Ni6AlAs (P4/mmm)

This crystal was built from Ni6SnAs (P4/mmm) by replacing Sn by Al.

Structure relaxed by r2SCAN in a DFT program. Relaxed separately: PBEsol.

Computing times, on virtual CPUs of a shared Intel Xeon server
Method | k-points | One run
r2SCAN | 11×11×5 | 92 s on 1 CPU
PBEsol | 11×11×5 | 61 s on 1 CPU
HSE06 | 9×9×4 | 95 s on 4 CPUs
HSE12s | 9×9×4 | 2 min on 4 CPUs
PBEsol+DMFT (w2dynamics) | 14×14×6 | not given
One run is the wall time to compute the 8-atom cell from scratch, at fixed geometry with those k-points, plus any analysis of its bands, orbitals and charges, which differs between methods. DMFT's k-points and times are for primitive cells, which can have fewer atoms, and one run covers its bands and all the iterations of its loop.

The properties listed below are for a state with no moment on Ni. The resistivity is only the part that phonons cause in a perfect, ordered crystal, by the Boltzmann equation with harmonic phonons and no thermal expansion. In tests, half of 74 compounds measured 1.1 to 2 times r2SCAN's value, or 1.2 to 2.1 times PBEsol's, in part from their defects. A quarter measured more, carbides often several times as much, and a few about a third less than was computed. The mean over directions is the inverse of the mean conductivity, and is near a polycrystal's value.

Method | Formation energy (eV/atom) | Volume per atom (Å³) | Resistivity from phonons at 300 K (mean over directions), in μΩ cm | Bulk modulus (GPa)
r2SCAN | −0.296 | 11.02 | 38.7 | n/a
PBEsol | −0.358 | 10.95 | n/a | 211

It has no band gap in r2SCAN, and the states at the Fermi level are mainly Ni d. It has none in HSE06 or HSE12s either. Dynamical mean-field theory (PBEsol+DMFT in w2dynamics; U = 8.5 eV and J = 0.93 eV on Ni d; a static U of 2 eV on As p) describes the paramagnet at 600 K. Such results depend on U and J, and some true Mott insulators stay metals. The paramagnet is a Fermi liquid. It has a mass enhancement of 1.6 and no large unscreened d moment.

At 0 K, r2SCAN finds no imaginary vibration in a supercell of 256 atoms.

{"space_group": "P4/mmm (No. 123)", "abc_angstrom": [3.523, 3.523, 7.107], "angles": [90, 90, 90], "sites": [["Ni", "1a", 0, 0, 0], ["Ni", "1b", 0, 0, 0.5], ["Ni", "4i", 0, 0.5, 0.2504], ["As", "1d", 0.5, 0.5, 0.5], ["Al", "1c", 0.5, 0.5, 0]]}